Magnetic moments of Fe13Rh6Pd7 (R-3)

The starting structure is that of PdAl (R-3), with Al replaced by Fe, and the Pd on one of its sites replaced by Rh.

Method
VASP relaxed the atoms and the lattice in PBE, with PBE PAW potentials (Fe_pv, Rh_pv, Pd), a 520 eV cutoff, Gaussian smearing of 0.1 eV and 5×5×5 k-points along the computed cell's own vectors. The spins are collinear and spin–orbit coupling is left out, so no moment has an orbital part. An atom's moment is the part within a sphere round it, so the atoms' moments needn't add up to the cell's. In a test, such moments on V to Ni lay typically 0.2 to 0.4 μB from measured ordered moments. In a test, a search of spin orders like the one below ended with antiparallel spins for three in four known antiferromagnets, and with parallel ones for seven in eight ferromagnets.

Computing times, on virtual CPUs of a shared server
Method | k-points | Work | Runs | Total CPU time
PBE (VASP) | 5×5×5 | 1 cell of 26 atoms, relaxed | 9 | 15 h
A total includes any relaxation, mostly from another method's geometry, and further runs for band edges, spin states, other properties or references, whose cells and meshes can differ.

The PBE formation energy is against the pure elements, each relaxed by the same method, and has no fitted corrections. In a test on known compounds, such values lay typically 0.05 eV per atom from measured enthalpies, and over 0.18 in one case of ten.

Results
Net spin moment of the 26-atom cell: PBE gives 45.59 μB
Formation energy: PBE gives 0.026 eV/atom
Volume: PBE gives 13.71 Å³ per atom

In PBE the state given has parallel spins, and no gap or one of under 0.1 eV. Its spins started with sizes of 3 μB on Fe. The crystal was first relaxed from a start with parallel spins, and two other patterns of signs were then tried at that geometry. The first state is the one given. The nearest other had antiparallel spins that don't cancel, with a net moment of 37.82 μB for this cell, and lay 24 meV per atom of Fe above it. An order that wasn't tried may lie lower. The relaxation kept the symmetry of the atoms and their starting spins. Any distortions of under 0.02 Å were then averaged out.

As the formation energy is positive, the crystal is unstable against its elements in this method.

Structure
The crystal is trigonal (R-3). Its 26-atom cell in JSON:
{"lattice_angstrom": [[0.0, 0.0, 5.2082], [0.0, -8.8914, 1.7361], [7.7002, 4.4457, 1.7361]], "species": ["Fe", "Fe", "Fe", "Fe", "Fe", "Fe", "Fe", "Fe", "Fe", "Fe", "Fe", "Fe", "Fe", "Rh", "Rh", "Rh", "Rh", "Rh", "Rh", "Pd", "Pd", "Pd", "Pd", "Pd", "Pd", "Pd"], "fractional": [[0.1386, 0.9219, 0.2545], [0.2835, 0.4712, 0.6217], [0.7547, 0.1506, 0.5288], [0.7165, 0.5288, 0.3783], [0.2453, 0.8494, 0.4712], [0.3931, 0.7455, 0.6674], [0.9395, 0.6674, 0.9219], [0.0948, 0.6217, 0.1506], [0.6069, 0.2545, 0.3326], [0.9052, 0.3783, 0.8494], [0.0605, 0.3326, 0.0781], [0.5, 0.0, 0.0], [0.8614, 0.0781, 0.7455], [0.2467, 0.1623, 0.5449], [0.591, 0.6174, 0.1623], [0.409, 0.3826, 0.8377], [0.7533, 0.8377, 0.4551], [0.7916, 0.4551, 0.6174], [0.2084, 0.5449, 0.3826], [0.5843, 0.2895, 0.068], [0.4157, 0.7105, 0.932], [0.3477, 0.068, 0.7785], [0.1262, 0.2215, 0.2895], [0.8738, 0.7785, 0.7105], [0.0, 0.0, 0.0], [0.6523, 0.932, 0.2215]]}

Spin moments in μB, in the same order of atoms:
PBE: 3.02 2.88 2.88 2.88 2.88 3.02 3.02 2.88 3.02 2.88 3.02 3.13 3.02 0.78 0.78 0.78 0.78 0.78 0.78 0.33 0.33 0.33 0.33 0.33 0.37 0.33